InAl5N2As4 (Pmm2)

InAl5N2As4 was built from InAl5P2As4 (Pmm2; itself made from AlAs by substitution) by replacing P by N.

Structure relaxed by PBEsol in the program VASP. Also run on that structure: SCAN (VASP). Relaxed separately: the machine-learned potential SevenNet-l3i5.

Computing times, on virtual CPUs of a shared server
Method | k-points | One run
PBEsol (VASP) | 9×9×2 | 2.2 min on 4 CPUs
SCAN (VASP) | 9×9×2 | 6.1 min on 6 CPUs
SevenNet-l3i5 | n/a | 1 s on 1 CPU
One run is the wall time to compute the 12-atom cell from scratch, at fixed geometry with those k-points, plus any analysis of its bands, orbitals and charges, which differs between methods.

The density of states is a broadened average over interpolated bands, and can be 20% or more from the value at the Fermi level itself.

Orthorhombic, Pmm2 (No. 25), with a = 3.742 Å, b = 3.839 Å, c = 15.560 Å
Al 1a (0, 0, 0.9681), 1d (1/2, 1/2, 0.1583), 1a (0, 0, 0.3510), 1d (1/2, 1/2, 0.5419), 1a (0, 0, 0.6386)
N 1c (1/2, 0, 0.5894), 1c (1/2, 0, 0.9180)
As 1b (0, 1/2, 0.0619), 1c (1/2, 0, 0.2533), 1b (0, 1/2, 0.4445), 1b (0, 1/2, 0.7316)
In 1d (1/2, 1/2, 0.8434)

Band gap (eV): PBEsol gives 0.00, SCAN gives 0.11
Formation energy (eV/atom): PBEsol gives −0.390, SevenNet-l3i5 gives −0.416
Volume per atom (Å³): PBEsol gives 18.62, SevenNet-l3i5 gives 19.03
Bulk modulus (GPa): SevenNet-l3i5 gives 83
Density of states within 0.4 eV of E_F (states/eV per atom): PBEsol gives 0.05

It has no band gap in PBEsol.

At 0 K, SevenNet-l3i5 finds no imaginary vibration in a supercell of 48 atoms.